Triclinic MgGa2Se2STe from first principles

This crystal was modelled from MgGa2Se3Te (P1) by replacing 33.3% of the Se by S in an ordered pattern.

Method
r2SCAN: meta-GGA DFT (our DFT code), gave the structure
HSE06: hybrid DFT (VASP), at the r2SCAN geometry
PBEsol: plane-wave DFT (our DFT code), relaxed for itself

Computing times, on virtual CPUs of a shared AMD EPYC server
Method | k-points | One run
r2SCAN (our DFT code) | 5×5×5 | 2.4 min on 1 CPU
PBEsol (our DFT code) | 5×5×5 | 97 s on 1 CPU
r2SCAN+D3(BJ)-ATM (our DFT code) | 5×5×5 | 95 s on 1 CPU
HSE06 (VASP) | 3×3×3 | not given
DD-r2SCANH+SOC (our DFT code) | 3×3×3 | 4.9 min on 4 CPUs
One run is the wall time to compute the 7-atom cell from scratch, at fixed geometry with those k-points, plus any analysis of its bands, orbitals and charges, which differs between methods. One run of DD-r2SCANH+SOC (our DFT code) leaves out the run for its permittivity.

Spin-orbit coupling is left out of the properties listed below, though the crystal holds Te. The formation energy's elemental references include the S8 molecule.

Structure
Triclinic, P1 (No. 1), with a = 5.795 Å, b = 5.871 Å, c = 6.727 Å, α = 113.8°, β = 114.6°, γ = 90.6°
Mg (0.005, 0.992, 0.997)
Ga (0.217, 0.738, 0.487), (0.469, 0.516, 0.988)
S (0.122, 0.625, 0.740)
Se (0.374, 0.400, 0.257), (0.845, 0.869, 0.254)
Te (0.591, 0.138, 0.705)

Properties
Property | r2SCAN | HSE06 | PBEsol
Band gap (eV) | 2.33 | 2.73 | 1.77
Formation energy (eV/atom) | −0.876 | n/a | −0.708
Volume per atom (Å³) | 26.54 | n/a | 25.84
Mean static permittivity | 9.0 | n/a | 10.2
Bulk modulus (GPa) | n/a | n/a | 34
Harmonic-mean electron mass (m_e) | 0.227 | n/a | 0.185

In r2SCAN the gap is direct; the valence edge is mainly Te p and Se p. rMS-RPBEl in the program VASP has no result, as its relaxation didn't settle in 14 steps.

Stability
At 0 K, r2SCAN finds no imaginary vibration at the zone centre. Its r2SCAN energy of mixing from MgGa2Se3Te and MgGa2S3Te in the P1 structure is +3 meV/atom.